Relaxed structures: YNi2Si2

Films of YNi2Si2 with (100) faces were cut to different thicknesses. Each has the bulk's composition, and bare surfaces. The in-plane lattice was held at the bulk's, and all atoms relaxed.

The (100) surface of YNi2Si2 (I4/mmm), 3.9 Å film, relaxed in PBEsol (VASP):
10
Lattice="9.4493 0 0 0 3.925 0 0 0 14.9616" pbc="T T F"
Si 1.258 1.962 6.298
Si 8.192 1.962 6.298
Ni 2.276 0 6.724
Ni 7.173 0 6.724
Y 4.725 1.962 6.823
Y 0 0 8.138
Ni 2.448 1.962 8.238
Ni 7.001 1.962 8.238
Si 3.467 0 8.664
Si 5.982 0 8.664

The (100) surface of YNi2Si2 (I4/mmm), 5.9 Å film, relaxed in PBEsol (VASP):
15
Lattice="9.4493 0 0 0 3.925 0 0 0 16.9233" pbc="T T F"
Si 1.269 1.962 6.397
Si 8.18 1.962 6.397
Y 4.725 1.962 6.55
Ni 2.287 0 6.672
Ni 7.162 0 6.672
Y 0 0 8.462
Si 3.55 0 8.462
Si 5.899 0 8.462
Ni 2.336 1.962 8.462
Ni 7.113 1.962 8.462
Ni 2.287 0 10.251
Ni 7.162 0 10.251
Y 4.725 1.962 10.374
Si 1.269 1.962 10.526
Si 8.18 1.962 10.526

The (100) surface of YNi2Si2 (I4/mmm), 7.8 Å film, relaxed in PBEsol (VASP):
20
Lattice="9.4493 0 0 0 3.925 0 0 0 18.8849" pbc="T T F"
Si 1.279 1.962 6.359
Si 8.17 1.962 6.359
Y 4.725 1.962 6.583
Ni 2.31 0 6.682
Ni 7.139 0 6.682
Y 0 0 8.373
Ni 2.359 1.962 8.431
Ni 7.09 1.962 8.431
Si 3.54 0 8.514
Si 5.91 0 8.514
Si 1.185 1.962 10.371
Si 8.264 1.962 10.371
Ni 2.366 0 10.454
Ni 7.083 0 10.454
Y 4.725 1.962 10.512
Ni 2.414 1.962 12.203
Ni 7.035 1.962 12.203
Y 0 0 12.302
Si 3.446 0 12.525
Si 6.004 0 12.525
